Relaxed structures: NbAu2Zn3

One point defect at a time was put into NbAu2Zn3: Zn vacancy (next to 8 Au and 4 Zn); Nb vacancy; N interstitial. The perfect cell has 24 atoms. Its lattice was held, and the atoms relaxed.

NbAu2Zn3 (P4/mmm), relaxed in PBEsol:
{"group": "P4/mmm", "cell": {"a": 2.853, "c": 11.365}, "sites": [["Au", "2g", 0, 0, 0.3367], ["Nb", "1a", 0, 0, 0], ["Zn", "1d", 0.5, 0.5, 0.5], ["Zn", "2h", 0.5, 0.5, 0.1721]]}

NbAu2Zn3 (P4/mmm), relaxed in r2SCAN+SOC:
{"group": "P4/mmm", "cell": {"a": 2.87, "c": 11.413}, "sites": [["Au", "2g", 0, 0, 0.3374], ["Nb", "1a", 0, 0, 0], ["Zn", "1d", 0.5, 0.5, 0.5], ["Zn", "2h", 0.5, 0.5, 0.1733]]}

A neutral Zn vacancy (next to 8 Au and 4 Zn) in NbAu2Zn3 (P4/mmm), 24-atom cell, relaxed in r2SCAN:
{"group": "I4/mmm", "cell": {"a": 5.749, "c": 22.848}, "sites": [["Au", "16m", 0.2482, 0.2482, 0.42], ["Nb", "8f", 0.25, 0.25, 0.25], ["Zn", "2a", 0, 0, 0], ["Zn", "4c", 0, 0.5, 0], ["Zn", "4e", 0, 0, 0.1631], ["Zn", "4e", 0, 0, 0.338], ["Zn", "8g", 0, 0.5, 0.1628]]}

A neutral Zn vacancy (next to 8 Au and 4 Zn) in NbAu2Zn3 (P4/mmm), 24-atom cell, relaxed in PBEsol:
{"group": "I4/mmm", "cell": {"a": 5.705, "c": 22.729}, "sites": [["Au", "16m", 0.2482, 0.2482, 0.4199], ["Nb", "8f", 0.25, 0.25, 0.25], ["Zn", "2a", 0, 0, 0], ["Zn", "4c", 0, 0.5, 0], ["Zn", "4e", 0, 0, 0.1632], ["Zn", "4e", 0, 0, 0.3375], ["Zn", "8g", 0, 0.5, 0.1631]]}

A neutral Zn vacancy (next to 8 Au and 4 Zn) in NbAu2Zn3 (P4/mmm), 24-atom cell, relaxed in r2SCAN+SOC:
{"group": "I4/mmm", "cell": {"a": 5.74, "c": 22.827}, "sites": [["Au", "16m", 0.2481, 0.2481, 0.4201], ["Nb", "8f", 0.25, 0.25, 0.25], ["Zn", "2a", 0, 0, 0], ["Zn", "4c", 0, 0.5, 0], ["Zn", "4e", 0, 0, 0.1628], ["Zn", "4e", 0, 0, 0.3382], ["Zn", "8g", 0, 0.5, 0.1626]]}

A neutral Nb vacancy in NbAu2Zn3 (P4/mmm), 24-atom cell, relaxed in r2SCAN:
{"group": "I4/mmm", "cell": {"a": 5.749, "c": 22.848}, "sites": [["Au", "4e", 0, 0, 0.1719], ["Au", "4e", 0, 0, 0.3275], ["Au", "8g", 0, 0.5, 0.1607], ["Nb", "2b", 0, 0, 0.5], ["Nb", "4c", 0, 0.5, 0], ["Zn", "8f", 0.25, 0.25, 0.25], ["Zn", "16m", 0.2401, 0.2401, 0.0824]]}

A neutral Nb vacancy in NbAu2Zn3 (P4/mmm), 24-atom cell, relaxed in PBEsol:
{"group": "I4/mmm", "cell": {"a": 5.705, "c": 22.729}, "sites": [["Au", "4e", 0, 0, 0.1714], ["Au", "4e", 0, 0, 0.3286], ["Au", "8g", 0, 0.5, 0.1612], ["Nb", "2b", 0, 0, 0.5], ["Nb", "4c", 0, 0.5, 0], ["Zn", "8f", 0.25, 0.25, 0.25], ["Zn", "16m", 0.2406, 0.2406, 0.0823]]}

A neutral Nb vacancy in NbAu2Zn3 (P4/mmm), 24-atom cell, relaxed in r2SCAN+SOC:
{"group": "I4/mmm", "cell": {"a": 5.74, "c": 22.827}, "sites": [["Au", "4e", 0, 0, 0.1721], ["Au", "4e", 0, 0, 0.3271], ["Au", "8g", 0, 0.5, 0.1605], ["Nb", "2b", 0, 0, 0.5], ["Nb", "4c", 0, 0.5, 0], ["Zn", "8f", 0.25, 0.25, 0.25], ["Zn", "16m", 0.2403, 0.2403, 0.0826]]}

A neutral N interstitial in NbAu2Zn3 (P4/mmm), 24-atom cell, relaxed in r2SCAN:
{"group": "I4/mmm", "cell": {"a": 5.749, "c": 22.848}, "sites": [["Au", "16m", 0.2486, 0.2486, 0.169], ["N", "2b", 0, 0, 0.5], ["Nb", "8h", 0.2437, 0.2437, 0], ["Zn", "4d", 0, 0.5, 0.25], ["Zn", "4e", 0, 0, 0.0873], ["Zn", "4e", 0, 0, 0.2501], ["Zn", "4e", 0, 0, 0.4069], ["Zn", "8g", 0, 0.5, 0.0863]]}

A neutral N interstitial in NbAu2Zn3 (P4/mmm), 24-atom cell, relaxed in PBEsol:
{"group": "I4/mmm", "cell": {"a": 5.705, "c": 22.729}, "sites": [["Au", "16m", 0.2486, 0.2486, 0.1689], ["N", "2b", 0, 0, 0.5], ["Nb", "8h", 0.244, 0.244, 0], ["Zn", "4d", 0, 0.5, 0.25], ["Zn", "4e", 0, 0, 0.0871], ["Zn", "4e", 0, 0, 0.2502], ["Zn", "4e", 0, 0, 0.4072], ["Zn", "8g", 0, 0.5, 0.0861]]}

A neutral N interstitial in NbAu2Zn3 (P4/mmm), 24-atom cell, relaxed in r2SCAN+SOC:
{"group": "I4/mmm", "cell": {"a": 5.74, "c": 22.827}, "sites": [["Au", "16m", 0.2486, 0.2486, 0.1691], ["N", "2b", 0, 0, 0.5], ["Nb", "8h", 0.2435, 0.2435, 0], ["Zn", "4d", 0, 0.5, 0.25], ["Zn", "4e", 0, 0, 0.0875], ["Zn", "4e", 0, 0, 0.2501], ["Zn", "4e", 0, 0, 0.4068], ["Zn", "8g", 0, 0.5, 0.0866]]}
